Relaxed structures: TaS5

Sheets with different numbers of (001) layers were taken from layered TaS5, stacked as in the bulk. Each sheet stands free in vacuum, and its atoms and in-plane lattice relaxed.

TaS5 (P21/m), relaxed in rVV10:
{"group": "P2_1/m", "cell": {"a": 3.514, "b": 12.005, "c": 6.502, "beta": 105.61}, "sites": [["S", "2e", 0.4245, 0.25, 0.1964], ["S", "4f", 0.1401, 0.5504, 0.9187], ["S", "4f", 0.1498, 0.1628, 0.6628], ["Ta", "2e", 0.2251, 0.75, 0.0841]]}

A sheet of TaS5 (P21/m), 1 layer, relaxed in r2SCAN+D3(BJ):
12
Lattice="11.8757 0 0 0 3.459 0 0 0 17.2275" pbc="T T F"
S 7.875 2.376 6.533
S 9.939 2.376 6.533
S 2.969 1.114 7.388
Ta 8.907 0.65 8.104
S 0.59 2.822 8.123
S 5.348 2.822 8.123
S 6.528 0.636 9.105
S 11.286 0.636 9.105
Ta 2.969 2.809 9.123
S 8.907 2.345 9.84
S 1.937 1.083 10.695
S 4.001 1.083 10.695

A sheet of TaS5 (P21/m), 1 layer, relaxed in rVV10:
12
Lattice="12.0453 0 0 0 3.5057 0 0 0 17.2275" pbc="T T F"
S 7.986 2.394 6.516
S 10.082 2.394 6.516
S 3.011 1.143 7.363
Ta 9.034 0.646 8.108
S 0.603 2.874 8.101
S 5.419 2.874 8.101
S 6.626 0.632 9.127
S 11.442 0.632 9.127
Ta 3.011 2.86 9.12
S 9.034 2.363 9.865
S 1.964 1.112 10.711
S 4.059 1.112 10.711

A sheet of TaS5 (P21/m), 2 layers, relaxed in r2SCAN+D3(BJ):
24
Lattice="11.8474 0 0 0 3.4569 0 0 0 23.4927" pbc="T T F"
S 7.854 2.38 6.52
S 9.917 2.38 6.52
S 2.962 1.111 7.396
Ta 8.886 0.653 8.091
S 0.591 2.821 8.13
S 5.333 2.821 8.13
S 6.515 0.642 9.105
S 11.257 0.642 9.105
Ta 2.962 2.808 9.139
S 8.886 2.35 9.825
S 1.932 1.082 10.706
S 3.991 1.082 10.706
S 7.856 0.639 12.787
S 9.915 0.639 12.787
S 2.962 2.828 13.668
S 0.591 1.079 14.388
S 5.333 1.079 14.388
Ta 8.886 2.369 14.354
Ta 2.962 1.067 15.402
S 6.515 2.357 15.363
S 11.256 2.357 15.363
S 8.886 0.61 16.097
S 1.93 2.798 16.973
S 3.993 2.798 16.973

A sheet of TaS5 (P21/m), 2 layers, relaxed in rVV10:
24
Lattice="12.024 0 0 0 3.5082 0 0 0 23.4927" pbc="T T F"
S 7.97 2.399 6.498
S 10.066 2.399 6.498
S 3.006 1.143 7.362
Ta 9.018 0.648 8.089
S 0.604 2.877 8.1
S 5.408 2.877 8.1
S 6.615 0.637 9.12
S 11.421 0.637 9.12
Ta 3.006 2.863 9.125
S 9.018 2.367 9.842
S 1.96 1.113 10.713
S 4.052 1.113 10.713
S 7.972 0.634 12.78
S 10.064 0.634 12.78
S 3.006 2.887 13.651
S 0.603 1.109 14.372
S 5.409 1.109 14.372
Ta 9.018 2.391 14.368
Ta 3.006 1.098 15.404
S 6.616 2.378 15.393
S 11.42 2.378 15.393
S 9.018 0.603 16.131
S 1.958 2.856 16.994
S 4.054 2.856 16.994
